Relaxed structures: Sc3ZrO

One point defect at a time was put into Sc3ZrO: O vacancy; Sc-on-Zr antisite; Sc interstitial. The perfect cell has 35 atoms. Its lattice was held, and the atoms relaxed.

A neutral O vacancy in Sc3ZrO (Pm-3m), 35-atom cell, relaxed in r2SCAN:
{"group": "R-3", "cell": {"a": 16.913, "c": 7.829}, "sites": [["O", "18f", 0.0478, 0.2435, 0.1556], ["Sc", "9e", 0, 0.5, 0], ["Sc", "18f", 0.0244, 0.6213, 0.3374], ["Sc", "18f", 0.0251, 0.1265, 0.3165], ["Sc", "18f", 0.0739, 0.8551, 0.9995], ["Zr", "3a", 0, 0, 0], ["Zr", "18f", 0.0452, 0.2268, 0.658]]}

A neutral O vacancy in Sc3ZrO (Pm-3m), 35-atom cell, relaxed in PBEsol:
{"group": "R-3", "cell": {"a": 16.695, "c": 7.728}, "sites": [["O", "18f", 0.0477, 0.2424, 0.1583], ["Sc", "9e", 0, 0.5, 0], ["Sc", "18f", 0.0242, 0.6208, 0.3363], ["Sc", "18f", 0.0249, 0.1254, 0.3198], ["Sc", "18f", 0.0735, 0.8556, 0.9999], ["Zr", "3a", 0, 0, 0], ["Zr", "18f", 0.0455, 0.2284, 0.6595]]}

A neutral Sc-on-Zr antisite in Sc3ZrO (Pm-3m), 35-atom cell, relaxed in r2SCAN:
{"group": "R-3", "cell": {"a": 16.913, "c": 7.829}, "sites": [["O", "3b", 0, 0, 0.5], ["O", "18f", 0.047, 0.2358, 0.1649], ["Sc", "3a", 0, 0, 0], ["Sc", "9e", 0, 0.5, 0], ["Sc", "18f", 0.0243, 0.1206, 0.3373], ["Sc", "18f", 0.0243, 0.6193, 0.3321], ["Sc", "18f", 0.0728, 0.8552, 0.9993], ["Zr", "18f", 0.0473, 0.2385, 0.6656]]}

A neutral Sc-on-Zr antisite in Sc3ZrO (Pm-3m), 35-atom cell, relaxed in PBEsol:
{"group": "R-3", "cell": {"a": 16.695, "c": 7.728}, "sites": [["O", "3b", 0, 0, 0.5], ["O", "18f", 0.0473, 0.2366, 0.1655], ["Sc", "3a", 0, 0, 0], ["Sc", "9e", 0, 0.5, 0], ["Sc", "18f", 0.0243, 0.6195, 0.3318], ["Sc", "18f", 0.0244, 0.1205, 0.3369], ["Sc", "18f", 0.0726, 0.8554, 0.9992], ["Zr", "18f", 0.0475, 0.2383, 0.6661]]}

A neutral Sc interstitial in Sc3ZrO (Pm-3m), 35-atom cell, relaxed in r2SCAN:
36
Lattice="4.5203 -4.5203 -4.5203 -4.5203 0 -9.0406 9.0406 4.5203 0" pbc="T T T"
Sc 0.032 -3.458 -11.29
O -1.992 -2.298 -11.319
Sc 4.473 -2.278 -11.277
O 1.992 -2.223 -11.282
Sc 6.551 -0.111 -11.329
Sc 2.49 0.111 -11.272
Sc 2.12 -2.26 -9.084
Sc 6.751 -2.229 -9.061
Zr 4.518 0.02 -9.062
Sc 6.939 2.216 -9.103
Sc 2.26 2.26 -9.041
Zr 9.071 -0.135 -8.924
Zr -0.041 0.098 -8.921
Sc 4.452 -2.159 -6.882
O 2.26 -2.26 -6.78
O 6.712 -2.2 -6.773
Sc -2.002 -0.165 -6.785
Sc 2.217 0.018 -6.779
Sc 6.78 0 -6.78
Sc 11.344 -0.018 -6.782
O 2.236 2.24 -6.794
O 6.849 2.2 -6.788
Sc 4.549 2.332 -6.827
Sc 9.109 2.159 -6.679
Zr 4.49 0.135 -4.636
Sc 2.4 -2.26 -4.477
Sc 6.622 -2.216 -4.458
Zr 0 0 -4.52
Zr 9.043 -0.02 -4.499
Sc 6.81 2.229 -4.5
Sc 4.488 -1.062 -2.271
Sc 2.002 0.165 -2.256
Sc 9.088 2.278 -2.284
Sc 4.492 2.188 -2.213
O 6.805 2.28 -2.246
Zr 9.081 4.422 -0.119

A neutral Sc interstitial in Sc3ZrO (Pm-3m), 35-atom cell, relaxed in PBEsol:
36
Lattice="4.462 -4.462 -4.462 -4.462 0 -8.924 8.924 4.462 0" pbc="T T T"
O -1.979 -2.249 -11.17
Sc 6.459 -0.096 -11.173
Sc 0.019 -3.414 -11.137
Sc 4.411 -2.25 -11.122
O 1.979 -2.213 -11.14
Sc 2.465 0.096 -11.137
Sc 2.096 -2.23 -8.953
Sc 6.84 2.202 -8.969
Sc 6.663 -2.207 -8.937
Zr 4.459 0.024 -8.934
Sc 2.231 2.231 -8.924
Zr 8.943 -0.129 -8.779
Zr -0.022 0.102 -8.792
Sc 4.405 -2.143 -6.792
O 2.231 -2.231 -6.693
O 6.64 -2.19 -6.686
Sc -1.99 -0.131 -6.692
Sc 2.193 0.021 -6.688
Sc 6.693 0 -6.693
Sc 11.193 -0.021 -6.698
O 2.206 2.222 -6.7
O 6.746 2.19 -6.7
Sc 4.484 2.307 -6.732
Sc 8.981 2.143 -6.594
Zr 4.443 0.129 -4.607
Zr 0 0 -4.462
Zr 8.927 -0.024 -4.452
Sc 2.366 -2.232 -4.433
Sc 6.546 -2.202 -4.417
Sc 6.723 2.207 -4.449
Sc 8.975 2.25 -2.264
Sc 4.443 -1.048 -2.249
Sc 1.99 0.131 -2.232
Sc 4.44 2.155 -2.192
O 6.718 2.24 -2.224
Zr 8.946 4.36 -0.132
